Relaxed structures: LiPb

In LiPb, every Li atom was replaced by Na, Ag or In. Each began in the structure of LiPb, and the atoms and the lattice relaxed within its symmetry.

LiPb (Pm-3m), relaxed in r2SCAN (VASP):
{"group": "Pm-3m", "cell": {"a": 3.548}, "sites": [["Li", "1b", 0.5, 0.5, 0.5], ["Pb", "1a", 0, 0, 0]]}

NaPb (Pm-3m), unstable to distortion according to a learned potential, relaxed in PBE (GPAW):
{"group": "Pm-3m", "cell": {"a": 3.849}, "sites": [["Na", "1b", 0.5, 0.5, 0.5], ["Pb", "1a", 0, 0, 0]]}

NaPb (Pm-3m), unstable to distortion according to a learned potential, relaxed in PBEsol (VASP):
{"group": "Pm-3m", "cell": {"a": 3.783}, "sites": [["Na", "1b", 0.5, 0.5, 0.5], ["Pb", "1a", 0, 0, 0]]}

AgPb (Pm-3m), relaxed in r2SCAN (VASP):
{"group": "Pm-3m", "cell": {"a": 3.619}, "sites": [["Ag", "1b", 0.5, 0.5, 0.5], ["Pb", "1a", 0, 0, 0]]}

InPb (Pm-3m), relaxed in PBE (GPAW):
{"group": "Pm-3m", "cell": {"a": 3.896}, "sites": [["In", "1b", 0.5, 0.5, 0.5], ["Pb", "1a", 0, 0, 0]]}

InPb (Pm-3m), held on the lattice of LiPb, relaxed in PBEsol (VASP):
{"group": "Pm-3m", "cell": {"a": 3.511}, "sites": [["In", "1b", 0.5, 0.5, 0.5], ["Pb", "1a", 0, 0, 0]]}

InPb (Pm-3m), held on the lattice of LiPb, relaxed in r2SCAN (VASP):
{"group": "Pm-3m", "cell": {"a": 3.548}, "sites": [["In", "1b", 0.5, 0.5, 0.5], ["Pb", "1a", 0, 0, 0]]}
